Relaxed structures: W3Mn3Pt2

Biaxial strain was applied to W3Mn3Pt2 in the (11-20) plane. Positive strain is tensile. The atoms and the rest of the lattice relaxed, so that the only stress is the imposed one.

W3Mn3Pt2 (P-6m2), -3% biaxial strain in the (11-20) plane, relaxed in PBEsol (VASP):
{"group": "Amm2", "cell": {"a": 4.11, "b": 5.663, "c": 9.189}, "sites": [["Mn", "2b", 0.5, 0, 0.154], ["Mn", "4e", 0.5, 0.227, 0.9199], ["Pt", "2a", 0, 0, 0.338], ["Pt", "2b", 0.5, 0, 0.6604], ["W", "2a", 0, 0, 0.8427], ["W", "4d", 0, 0.2343, 0.0826]]}

W3Mn3Pt2 (P-6m2), -1.5% biaxial strain in the (11-20) plane, relaxed in PBEsol (VASP):
{"group": "Amm2", "cell": {"a": 4.173, "b": 5.555, "c": 9.331}, "sites": [["Mn", "2b", 0.5, 0, 0.1537], ["Mn", "4e", 0.5, 0.229, 0.9217], ["Pt", "2a", 0, 0, 0.3354], ["Pt", "2b", 0.5, 0, 0.6638], ["W", "2a", 0, 0, 0.842], ["W", "4d", 0, 0.2364, 0.0808]]}

W3Mn3Pt2 (P-6m2), +1.5% biaxial strain in the (11-20) plane, relaxed in PBEsol (VASP):
{"group": "Amm2", "cell": {"a": 4.3, "b": 5.4, "c": 9.615}, "sites": [["Mn", "2b", 0.5, 0, 0.8485], ["Mn", "4e", 0.5, 0.2293, 0.0747], ["Pt", "2a", 0, 0, 0.6684], ["Pt", "2b", 0.5, 0, 0.3308], ["W", "2a", 0, 0, 0.1591], ["W", "4d", 0, 0.2391, 0.9219]]}

W3Mn3Pt2 (P-6m2), +3% biaxial strain in the (11-20) plane, relaxed in PBEsol (VASP):
{"group": "Amm2", "cell": {"a": 4.364, "b": 5.343, "c": 9.757}, "sites": [["Mn", "2b", 0.5, 0, 0.8514], ["Mn", "4e", 0.5, 0.2293, 0.0729], ["Pt", "2a", 0, 0, 0.6698], ["Pt", "2b", 0.5, 0, 0.3285], ["W", "2a", 0, 0, 0.1591], ["W", "4d", 0, 0.24, 0.9227]]}

W3Mn3Pt2 (P-6m2), +3% biaxial strain in the (11-20) plane, other dimensions held, relaxed in PBEsol (VASP):
{"group": "Amm2", "cell": {"a": 4.364, "b": 5.469, "c": 9.757}, "sites": [["Mn", "2b", 0.5, 0, 0.852], ["Mn", "4e", 0.5, 0.2255, 0.0733], ["Pt", "2a", 0, 0, 0.6684], ["Pt", "2b", 0.5, 0, 0.3307], ["W", "2a", 0, 0, 0.158], ["W", "4d", 0, 0.238, 0.9222]]}
